Relaxed structures: Pb2Be2MgS5

Films of Pb2Be2MgS5 with (100) faces were cut to different thicknesses. Each has the bulk's composition, and bare surfaces. Indices refer to the conventional cell of the ordered crystal (C2/m). The in-plane lattice was held at the bulk's, and all atoms relaxed.

Pb2Be2MgS5 (C2/m), relaxed in PBE (VASP):
{"group": "C2/m", "cell": {"a": 15.836, "b": 3.651, "c": 10.461, "beta": 125.46}, "sites": [["Be", "4i", 0.1757, 0.5, 0.6596], ["Mg", "2c", 0, 0, 0.5], ["Pb", "4i", 0.0812, 0.5, 0.9029], ["S", "2a", 0, 0, 0], ["S", "4i", 0.0786, 0.5, 0.4279], ["S", "4i", 0.2026, 0, 0.7777]]}

The (100) surface of Pb2Be2MgS5 (C2/m), 6.4 Å film, relaxed in PBE (VASP):
10
Lattice="3.651 0 0 0 10.461 0 0 0 18.2254" pbc="T T F"
S 1.825 10.015 6.626
Be 0 0.518 6.93
S 0 2.158 8.086
Pb 0 7.71 8.155
Mg 1.825 0.636 9.113
S 1.825 5.867 9.113
Pb 0 4.024 10.07
S 0 9.576 10.139
Be 0 0.755 11.296
S 1.825 1.719 11.599

The (100) surface of Pb2Be2MgS5 (C2/m), 12.9 Å film, relaxed in PBE (VASP):
20
Lattice="3.651 0 0 0 10.461 0 0 0 24.6743" pbc="T T F"
S 1.825 9.811 6.748
Be 0 0.334 7.092
Pb 0 7.613 8.188
S 0 1.885 8.325
S 1.825 5.542 8.724
Mg 1.825 0.42 9.303
Pb 0 4.075 10.135
S 0 9.322 10.319
Be 0 0.435 11.566
S 1.825 1.394 11.889
S 0 5.746 12.785
Be 1.825 6.705 13.108
S 1.825 8.279 14.356
Pb 1.825 3.065 14.539
Mg 0 6.72 15.371
S 0 1.598 15.95
S 1.825 5.255 16.349
Pb 1.825 9.988 16.486
Be 1.825 6.806 17.582
S 0 7.79 17.926

The (100) surface of Pb2Be2MgS5 (C2/m), 19.3 Å film, relaxed in PBE (VASP):
30
Lattice="3.651 0 0 0 10.461 0 0 0 31.1232" pbc="T T F"
S 1.825 9.968 6.634
Be 0 0.491 6.964
Pb 0 7.761 8.109
S 0 2.057 8.185
S 1.825 5.728 8.7
Mg 1.825 0.582 9.161
Pb 0 4.187 10.051
S 0 9.509 10.213
Be 0 0.643 11.423
S 1.825 1.61 11.735
S 0 5.504 12.924
Be 1.825 6.476 13.305
Pb 1.825 3.025 14.489
S 1.825 7.996 14.575
S 0 1.273 15.562
Mg 0 6.503 15.562
S 1.825 5.011 16.548
Pb 1.825 9.982 16.634
Be 1.825 6.531 17.818
S 0 7.503 18.2
S 1.825 0.936 19.389
Be 0 1.903 19.7
S 0 3.498 20.911
Pb 0 8.819 21.072
Mg 1.825 1.964 21.962
S 1.825 7.279 22.423
S 0 0.489 22.938
Pb 0 5.246 23.015
Be 0 2.055 24.159
S 1.825 3.039 24.489
